Relaxed structures: CsICl6

Films of CsICl6 with (11-20) faces were cut to different thicknesses. Each has the bulk's composition, and bare surfaces. Indices refer to the conventional cell of the ordered crystal (R-3m). The in-plane lattice was held at the bulk's, and all atoms relaxed.

CsICl6 (R-3m), relaxed in HSE06 (our DFT code):
{"group": "R-3m", "cell": {"a": 10.391, "c": 9.106}, "sites": [["Cl", "18h", 0.1109, 0.5555, 0.3267], ["Cs", "3a", 0, 0, 0], ["I", "3b", 0, 0, 0.5]]}

CsICl6 (R-3m), relaxed in PBEsol (our DFT code):
{"group": "R-3m", "cell": {"a": 10.023, "c": 8.834}, "sites": [["Cl", "18h", 0.1022, 0.5511, 0.3332], ["Cs", "3a", 0, 0, 0], ["I", "3b", 0, 0, 0.5]]}

CsICl6 (R-3m), relaxed in LDA (CP2K):
{"group": "R-3m", "cell": {"a": 9.594, "c": 8.641}, "sites": [["Cl", "18h", 0.0909, 0.5454, 0.3406], ["Cs", "3a", 0, 0, 0], ["I", "3b", 0, 0, 0.5]]}

The (11-20) surface of CsICl6 (R-3m), 5.0 Å film, relaxed in HSE06 (our DFT code):
8
Lattice="6.7181 -0.0121 0 -2.5874 8.1296 0 0 0 16.4756" pbc="T T F"
Cl 4.887 0.856 6.499
Cl -0.757 7.261 6.499
I 3.359 -0.006 8.238
Cl 2.204 2.205 8.238
Cs -1.294 4.065 8.238
Cl 1.927 5.913 8.238
Cl 4.887 0.856 9.977
Cl -0.757 7.261 9.977

The (11-20) surface of CsICl6 (R-3m), 5.0 Å film, relaxed in PBEsol (our DFT code):
8
Lattice="6.4931 -0.0003 0 -2.487 7.873 0 0 0 16.4756" pbc="T T F"
Cl 4.788 0.848 6.495
Cl -0.781 7.025 6.495
I 3.247 0 8.238
Cl 2.115 2.246 8.238
Cs -1.244 3.936 8.238
Cl 1.891 5.626 8.238
Cl 4.788 0.848 9.981
Cl -0.781 7.025 9.981

The (11-20) surface of CsICl6 (R-3m), 5.0 Å film, relaxed in r2SCAN (our DFT code):
8
Lattice="6.5393 0.0419 0 -2.4535 7.9875 0 0 0 16.4756" pbc="T T F"
Cl 4.812 0.882 6.488
Cl -0.727 7.147 6.488
I 3.27 0.021 8.238
Cl 2.108 2.26 8.238
Cs -1.227 3.994 8.238
Cl 1.978 5.769 8.238
Cl 4.812 0.882 9.988
Cl -0.727 7.147 9.988

The (11-20) surface of CsICl6 (R-3m), 5.0 Å film, relaxed in LDA (CP2K):
8
Lattice="6.2428 0.0553 0 -2.3236 7.6464 0 0 0 16.4756" pbc="T T F"
Cl 4.699 0.853 6.5
Cl -0.78 6.849 6.5
I 3.121 0.028 8.238
Cl 2.033 2.344 8.238
Cs -1.162 3.823 8.238
Cl 1.886 5.358 8.238
Cl 4.699 0.853 9.976
Cl -0.78 6.849 9.976

The (11-20) surface of CsICl6 (R-3m), 10.0 Å film, relaxed in HSE06 (our DFT code):
16
Lattice="6.7181 -0.0121 0 -2.5874 8.1296 0 0 0 21.4875" pbc="T T F"
Cl 4.892 0.817 6.371
Cl -0.761 7.301 6.371
I 3.359 -0.006 8.078
Cl 2.246 2.214 8.061
Cl 1.885 5.904 8.061
Cs -1.294 4.065 8.462
Cl 4.928 0.83 9.849
Cl -0.798 7.288 9.849
Cl 0.496 3.223 11.639
Cl 3.635 4.895 11.639
Cs 0 0 13.026
Cl 3.179 1.839 13.427
I 2.065 4.059 13.409
Cl 0.952 6.278 13.427
Cl 0.533 3.236 15.116
Cl 3.598 4.882 15.116

The (11-20) surface of CsICl6 (R-3m), 10.0 Å film, relaxed in PBEsol (our DFT code):
16
Lattice="6.4931 -0.0003 0 -2.487 7.873 0 0 0 21.4875" pbc="T T F"
Cl 4.793 0.836 6.466
Cl -0.787 7.037 6.466
I 3.247 0 8.182
Cl 2.131 2.238 8.17
Cl 1.875 5.634 8.17
Cs -1.244 3.936 8.417
Cl 4.81 0.845 9.951
Cl -0.804 7.027 9.951
Cl 0.44 3.091 11.537
Cl 3.566 4.782 11.537
Cs 0 0 13.071
Cl 3.118 1.698 13.317
I 2.003 3.936 13.305
Cl 0.888 6.175 13.317
Cl 0.457 3.1 15.022
Cl 3.549 4.773 15.022

The (11-20) surface of CsICl6 (R-3m), 10.0 Å film, relaxed in r2SCAN (our DFT code):
16
Lattice="6.5393 0.0419 0 -2.4535 7.9875 0 0 0 21.4875" pbc="T T F"
Cl 4.817 0.868 6.444
Cl -0.731 7.161 6.444
I 3.27 0.021 8.166
Cl 2.128 2.255 8.156
Cl 1.958 5.775 8.156
Cs -1.227 3.994 8.398
Cl 4.834 0.878 9.945
Cl -0.748 7.152 9.945
Cl 0.479 3.158 11.542
Cl 3.607 4.872 11.542
Cs 0 0 13.09
Cl 3.185 1.781 13.332
I 2.043 4.015 13.321
Cl 0.901 6.248 13.332
Cl 0.496 3.168 15.044
Cl 3.59 4.862 15.044

The (11-20) surface of CsICl6 (R-3m), 10.0 Å film, relaxed in LDA (CP2K):
16
Lattice="6.2428 0.0553 0 -2.3236 7.6464 0 0 0 21.4875" pbc="T T F"
Cl 4.703 0.843 6.605
Cl -0.784 6.859 6.605
I 3.121 0.028 8.332
Cl 2.031 2.32 8.323
Cl 1.888 5.382 8.323
Cs -1.162 3.823 8.392
Cl 4.699 0.909 10.087
Cl -0.78 6.793 10.087
Cl 0.382 2.97 11.4
Cl 3.538 4.732 11.4
Cs 0 0 13.096
Cl 3.05 1.559 13.165
I 1.96 3.851 13.156
Cl 0.869 6.143 13.165
Cl 0.378 3.035 14.882
Cl 3.541 4.666 14.882

The (11-20) surface of CsICl6 (R-3m), 15.0 Å film, relaxed in HSE06 (our DFT code):
24
Lattice="6.7181 -0.0121 0 -2.5874 8.1296 0 0 0 26.4994" pbc="T T F"
Cl 4.892 0.821 6.323
Cl -0.762 7.297 6.323
I 3.359 -0.006 8.038
Cl 2.244 2.215 8.019
Cl 1.886 5.902 8.019
Cs -1.294 4.065 8.302
Cl 4.928 0.831 9.797
Cl -0.797 7.287 9.797
Cl 0.519 3.197 11.519
Cl 3.611 4.92 11.519
Cs 0 0 13.25
Cl 3.202 1.863 13.25
I 2.065 4.059 13.25
Cl 0.929 6.254 13.25
Cl 0.519 3.197 14.981
Cl 3.611 4.92 14.981
Cl 4.928 0.831 16.702
Cl -0.797 7.287 16.702
Cs -1.294 4.065 18.197
I 3.359 -0.006 18.461
Cl 2.244 2.215 18.481
Cl 1.886 5.902 18.481
Cl 4.892 0.821 20.176
Cl -0.762 7.297 20.176

The (11-20) surface of CsICl6 (R-3m), 15.0 Å film, relaxed in PBEsol (our DFT code):
24
Lattice="6.4931 -0.0003 0 -2.487 7.873 0 0 0 26.4994" pbc="T T F"
Cl 4.793 0.833 6.474
Cl -0.787 7.04 6.474
I 3.247 0 8.196
Cl 2.134 2.242 8.179
Cl 1.872 5.631 8.179
Cs -1.244 3.936 8.378
Cl 4.814 0.841 9.957
Cl -0.808 7.031 9.957
Cl 0.447 3.068 11.513
Cl 3.559 4.805 11.513
Cs 0 0 13.25
Cl 3.13 1.72 13.25
I 2.003 3.936 13.25
Cl 0.876 6.153 13.25
Cl 0.447 3.068 14.987
Cl 3.559 4.805 14.987
Cl 4.814 0.841 16.542
Cl -0.808 7.031 16.542
Cs -1.244 3.936 18.122
I 3.247 0 18.304
Cl 2.134 2.242 18.32
Cl 1.872 5.631 18.32
Cl 4.793 0.833 20.026
Cl -0.787 7.04 20.026

The (11-20) surface of CsICl6 (R-3m), 15.0 Å film, relaxed in r2SCAN (our DFT code):
24
Lattice="6.5393 0.0419 0 -2.4535 7.9875 0 0 0 26.4994" pbc="T T F"
Cl 4.818 0.863 6.451
Cl -0.732 7.166 6.451
I 3.27 0.021 8.179
Cl 2.134 2.259 8.165
Cl 1.952 5.77 8.165
Cs -1.227 3.994 8.352
Cl 4.84 0.871 9.95
Cl -0.754 7.159 9.95
Cl 0.483 3.147 11.504
Cl 3.603 4.882 11.504
Cs 0 0 13.25
Cl 3.183 1.796 13.25
I 2.043 4.015 13.25
Cl 0.903 6.233 13.25
Cl 0.483 3.147 14.996
Cl 3.603 4.882 14.996
Cl 4.84 0.871 16.549
Cl -0.754 7.159 16.549
Cs -1.227 3.994 18.147
I 3.27 0.021 18.32
Cl 2.134 2.259 18.335
Cl 1.952 5.77 18.335
Cl 4.818 0.863 20.049
Cl -0.732 7.166 20.049

The (11-20) surface of CsICl6 (R-3m), 15.0 Å film, relaxed in LDA (CP2K):
24
Lattice="6.2428 0.0553 0 -2.3236 7.6464 0 0 0 26.4994" pbc="T T F"
Cl 4.701 0.842 6.717
Cl -0.782 6.86 6.717
I 3.121 0.028 8.447
Cl 2.031 2.321 8.438
Cl 1.889 5.381 8.438
Cs -1.162 3.823 8.487
Cl 4.703 0.908 10.199
Cl -0.783 6.794 10.199
Cl 0.38 2.965 11.507
Cl 3.539 4.737 11.507
Cs 0 0 13.25
Cl 3.062 1.587 13.25
I 1.96 3.851 13.25
Cl 0.857 6.115 13.25
Cl 0.38 2.965 14.992
Cl 3.539 4.737 14.992
Cl 4.703 0.908 16.3
Cl -0.783 6.794 16.3
Cs -1.162 3.823 18.013
I 3.121 0.028 18.052
Cl 2.031 2.321 18.061
Cl 1.889 5.381 18.061
Cl 4.701 0.842 19.782
Cl -0.782 6.86 19.782

The (11-20) surface of CsICl6 (R-3m), 20.0 Å film, relaxed in HSE06 (our DFT code):
32
Lattice="6.7181 -0.0121 0 -2.5874 8.1296 0 0 0 31.5113" pbc="T T F"
Cl 4.892 0.82 6.301
Cl -0.761 7.298 6.301
I 3.359 -0.006 8.015
Cl 2.244 2.214 7.996
Cl 1.887 5.903 7.996
Cs -1.294 4.065 8.289
Cl 4.928 0.834 9.774
Cl -0.797 7.284 9.774
Cl 0.51 3.209 11.472
Cl 3.621 4.909 11.472
Cs 0 0 13.116
Cl 3.184 1.852 13.209
I 2.065 4.059 13.21
Cl 0.947 6.265 13.209
Cl 0.512 3.218 14.933
Cl 3.619 4.9 14.933
Cl 4.913 0.835 16.578
Cl -0.782 7.283 16.578
I 3.359 -0.006 18.301
Cl 2.24 2.2 18.303
Cl 1.89 5.917 18.303
Cs -1.294 4.065 18.395
Cl 4.915 0.844 20.039
Cl -0.784 7.274 20.039
Cl 0.497 3.219 21.737
Cl 3.634 4.899 21.737
Cs 0 0 23.222
Cl 3.181 1.839 23.516
I 2.065 4.059 23.497
Cl 0.95 6.279 23.516
Cl 0.532 3.233 25.211
Cl 3.598 4.885 25.211

The (11-20) surface of CsICl6 (R-3m), 20.0 Å film, relaxed in PBEsol (our DFT code):
32
Lattice="6.4931 -0.0003 0 -2.487 7.873 0 0 0 31.5113" pbc="T T F"
Cl 4.793 0.834 6.475
Cl -0.786 7.039 6.475
I 3.247 0 8.196
Cl 2.134 2.241 8.181
Cl 1.872 5.632 8.181
Cs -1.244 3.936 8.386
Cl 4.813 0.842 9.959
Cl -0.807 7.03 9.959
Cl 0.445 3.076 11.518
Cl 3.561 4.797 11.518
Cs 0 0 13.217
Cl 3.122 1.714 13.258
I 2.003 3.936 13.261
Cl 0.884 6.159 13.258
Cl 0.44 3.079 14.993
Cl 3.566 4.794 14.993
Cl 4.809 0.857 16.518
Cl -0.803 7.016 16.518
I 3.247 0 18.25
Cl 2.127 2.222 18.253
Cs -1.244 3.936 18.295
Cl 1.879 5.65 18.253
Cl 4.805 0.86 19.993
Cl -0.799 7.013 19.993
Cl 0.436 3.094 21.552
Cl 3.57 4.779 21.552
Cs 0 0 23.125
Cl 3.116 1.695 23.33
I 2.003 3.936 23.315
Cl 0.89 6.178 23.33
Cl 0.457 3.103 25.036
Cl 3.549 4.77 25.036

The (11-20) surface of CsICl6 (R-3m), 20.0 Å film, relaxed in r2SCAN (our DFT code):
32
Lattice="6.5393 0.0419 0 -2.4535 7.9875 0 0 0 31.5113" pbc="T T F"
Cl 4.818 0.864 6.451
Cl -0.732 7.165 6.451
I 3.27 0.021 8.178
Cl 2.133 2.258 8.164
Cl 1.953 5.771 8.164
Cs -1.227 3.994 8.367
Cl 4.839 0.871 9.951
Cl -0.754 7.159 9.951
Cl 0.479 3.156 11.505
Cl 3.607 4.873 11.505
Cs 0 0 13.204
Cl 3.173 1.789 13.254
I 2.043 4.015 13.257
Cl 0.913 6.24 13.254
Cl 0.475 3.16 14.995
Cl 3.611 4.869 14.995
Cl 4.838 0.876 16.516
Cl -0.752 7.154 16.516
I 3.27 0.021 18.255
Cl 2.14 2.247 18.257
Cs -1.227 3.994 18.307
Cl 1.946 5.783 18.257
Cl 4.834 0.879 20.007
Cl -0.748 7.15 20.007
Cl 0.473 3.165 21.561
Cl 3.613 4.864 21.561
Cs 0 0 23.145
Cl 3.179 1.777 23.347
I 2.043 4.015 23.333
Cl 0.906 6.252 23.347
Cl 0.495 3.171 25.06
Cl 3.591 4.858 25.06

The (11-20) surface of CsICl6 (R-3m), 20.0 Å film, relaxed in LDA (CP2K):
32
Lattice="6.2428 0.0553 0 -2.3236 7.6464 0 0 0 31.5113" pbc="T T F"
Cl 4.702 0.841 6.828
Cl -0.783 6.861 6.828
Cl 2.031 2.322 8.547
Cl 1.888 5.38 8.547
I 3.121 0.028 8.558
Cs -1.162 3.823 8.6
Cl 4.703 0.907 10.311
Cl -0.784 6.795 10.311
Cl 0.379 2.969 11.617
Cl 3.54 4.732 11.617
Cs 0 0 13.349
Cl 3.057 1.582 13.362
I 1.96 3.851 13.363
Cl 0.863 6.119 13.362
Cl 0.374 2.972 15.103
Cl 3.545 4.73 15.103
Cl 4.707 0.906 16.408
Cl -0.788 6.795 16.408
I 3.121 0.028 18.148
Cl 2.024 2.296 18.15
Cl 1.895 5.406 18.15
Cs -1.162 3.823 18.162
Cl 4.702 0.909 19.895
Cl -0.782 6.793 19.895
Cl 0.378 2.972 21.201
Cl 3.541 4.73 21.201
Cs 0 0 22.911
Cl 3.05 1.556 22.964
I 1.96 3.851 22.953
Cl 0.869 6.145 22.964
Cl 0.379 3.037 24.683
Cl 3.54 4.664 24.683
